Relaxed structures: Fe12Al3Ga

In Fe12Al3Ga, the spins of the Fe atoms were started parallel, alternating in sign from one plane of Fe to the next, or absent. Indices refer to the conventional cell of the ordered crystal (Imm2). On the hexagonal axes of the simpler crystal in which Al and Ga aren't told apart, (010) is of the type {0001}. The atoms, the lattice and the sizes of the moments relaxed in each state.

Fe12Al3Ga (Imm2), spins ferromagnetic, relaxed in PBEsol (VASP):
{"group": "Imm2", "cell": {"a": 5.105, "b": 8.232, "c": 8.84}, "sites": [["Al", "2b", 0, 0.5, 0.3333], ["Al", "4d", 0, 0.2493, 0.6667], ["Fe", "2a", 0, 0, 0.8411], ["Fe", "2b", 0, 0.5, 0.8396], ["Fe", "4c", 0.2392, 0.5, 0.0794], ["Fe", "4c", 0.2399, 0, 0.0802], ["Fe", "4d", 0, 0.25, 0.1595], ["Fe", "8e", 0.2393, 0.2501, 0.9202], ["Ga", "2a", 0, 0, 0.3333]]}

Fe12Al3Ga (Imm2), spins alternating (010) planes, relaxed in PBEsol (VASP):
{"group": "Imm2", "cell": {"a": 4.969, "b": 8.32, "c": 8.608}, "sites": [["Al", "2a", 0, 0, 0.6668], ["Al", "4d", 0, 0.2506, 0.3332], ["Fe", "2a", 0, 0, 0.1648], ["Fe", "2b", 0, 0.5, 0.1641], ["Fe", "4c", 0.2465, 0, 0.9182], ["Fe", "4c", 0.2468, 0.5, 0.9175], ["Fe", "4d", 0, 0.25, 0.8355], ["Fe", "8e", 0.2468, 0.2499, 0.0822], ["Ga", "2b", 0, 0.5, "2/3"]]}

Fe12Al3Ga (Imm2), no spin, relaxed in PBEsol (VASP):
{"group": "Imm2", "cell": {"a": 4.983, "b": 7.996, "c": 8.636}, "sites": [["Al", "2b", 0, 0.5, 0.3331], ["Al", "4d", 0, 0.2497, 0.6669], ["Fe", "2a", 0, 0, 0.8354], ["Fe", "2b", 0, 0.5, 0.8347], ["Fe", "4c", 0.2476, 0.5, 0.0823], ["Fe", "4c", 0.2476, 0, 0.0824], ["Fe", "4d", 0, 0.2505, 0.1655], ["Fe", "8e", 0.2485, 0.2497, 0.9174], ["Ga", "2a", 0, 0, 0.3331]]}
